Trigonal MgSc2HfO6 from first principles

This crystal was derived from MgAl2HfO6 (P-3m1; itself made from YScO3 by substitution) by replacing Al by Sc.

Our DFT code relaxed the cell in r2SCAN, with our DFT code's soft PAW datasets, plane waves to 500 eV, Gaussian smearing of 0.02 eV. That geometry also served for the hybrid HSE03 (our DFT code). A copy was also relaxed with PBEsol (our DFT code) and the machine-learned potential MACE-MPA-0.

Computing times, on virtual CPUs of a shared Intel Xeon (Granite Rapids) server
Method | k-points | One run
r2SCAN (our DFT code) | 10×10×3 | 73 s on 1 CPU
r2SCAN (VASP) | 10×10×3 | not given
PBEsol (our DFT code) | 10×10×3 | 34 s on 1 CPU
mBJ (VASP) | 10×10×3 | not given
HSE03 (our DFT code) | 5×5×2 | 3.2 min on 1 CPU
MACE-MPA-0 | n/a | under 1 s on 1 CPU
One run is the wall time to compute the 10-atom cell from scratch, at fixed geometry with those k-points, plus any analysis of its bands, orbitals and charges, which differs between methods.

A machine-learned potential finds that this structure, once disturbed, distorts and gains at least 14 meV per atom.

Band gap (eV): r2SCAN gives 3.60, HSE03 gives 4.46, PBEsol gives 3.11
Formation energy (eV/atom): r2SCAN gives −3.428, PBEsol gives −3.221, MACE-MPA-0 gives −3.314
Volume per atom (Å³): r2SCAN gives 12.16, PBEsol gives 12.04, MACE-MPA-0 gives 12.60
Bulk modulus (GPa): MACE-MPA-0 gives 117
Harmonic-mean electron mass (m_e): r2SCAN gives 0.972, PBEsol gives 0.969
Harmonic-mean hole mass (m_e): PBEsol gives 5.50

In r2SCAN the gap is indirect; the valence edge is mainly O p; the conduction edge is mainly Sc d.

At 0 K, MACE-MPA-0 finds it unstable, with imaginary vibration in a supercell of 40 atoms (down to 96i cm⁻¹).

The crystal is trigonal, P-3m1 (No. 164), with a = 3.435 Å, c = 11.897 Å. Its sites are O 2d (1/3, 2/3, 0.4133), 2d (1/3, 2/3, 0.0660), 2c (0, 0, 0.2130); Mg 1b (0, 0, 1/2); Sc 2d (1/3, 2/3, 0.2546); Hf 1a (0, 0, 0). Hf has 8 O at 2.13 to 2.53 Å; Mg has 6 O at 2.24 Å; Sc has 5 O at 1.89 to 2.24 Å.